Orthorhombic Ni3Pd from first principles

Ni3Pd was built from Ni3Sn (Fm-3m) by replacing Sn by Pd, then relaxing it anew from a structure of space group Pmmn.

The geometry is from PBE (Quantum ESPRESSO, 45 Ry cutoff) under symmetry constraints. Single-point runs followed with SCAN (VASP). Values from the machine-learned potential SevenNet-l3i5 follow a separate relaxation.

Computing times, on virtual CPUs of a shared server
Method | k-points | One run
PBE (Quantum ESPRESSO) | 9×7×8 | 2.4 min on 16 CPUs
SCAN (VASP) | 9×7×8 | not given
SevenNet-l3i5 | n/a | under 1 s on 1 CPU
One run is the wall time to compute the 8-atom cell from scratch, at fixed geometry with those k-points, plus any analysis of its bands, orbitals and charges, which differs between methods.

The density of states is a broadened average over interpolated bands, and can be 20% or more from the value at the Fermi level itself. The spins were started parallel, and another order may lie lower.

The crystal is orthorhombic (Pmmn). Its primitive cell in fractional coordinates:
a, b, c = 4.207, 5.152, 4.478 Å; α, β, γ = 90°, 90°, 90°
Ni 0.5 0.7513 0.8405
Ni 0.5 0.2487 0.8405
Ni 0 0.7487 0.1595
Ni 0 0.2513 0.1595
Ni 0 0.5 0.6842
Ni 0.5 0 0.3158
Pd 0.5 0.5 0.3423
Pd 0 0 0.6577

Property | Method and value
Formation energy (eV/atom) | PBE gives 0.052, SevenNet-l3i5 gives 0.010
Spin moment per atom (μB) | PBE gives 0.62, SCAN gives 0.70
Volume per atom (Å³) | PBE gives 12.13, SevenNet-l3i5 gives 12.07
Bulk modulus (GPa) | SevenNet-l3i5 gives 192
Density of states at E_F (states/eV per atom) | PBE gives 2.03, SCAN gives 0.68

It has no band gap in PBE, and the states at the Fermi level are mainly Ni d. Local-orbital PBE in the program CP2K has no result, as it didn't converge within the allowed steps.

At 0 K, SevenNet-l3i5 finds no imaginary vibration in a supercell of 64 atoms. In PBE another structure, of space group P63/mmc, lies 3 meV/atom lower.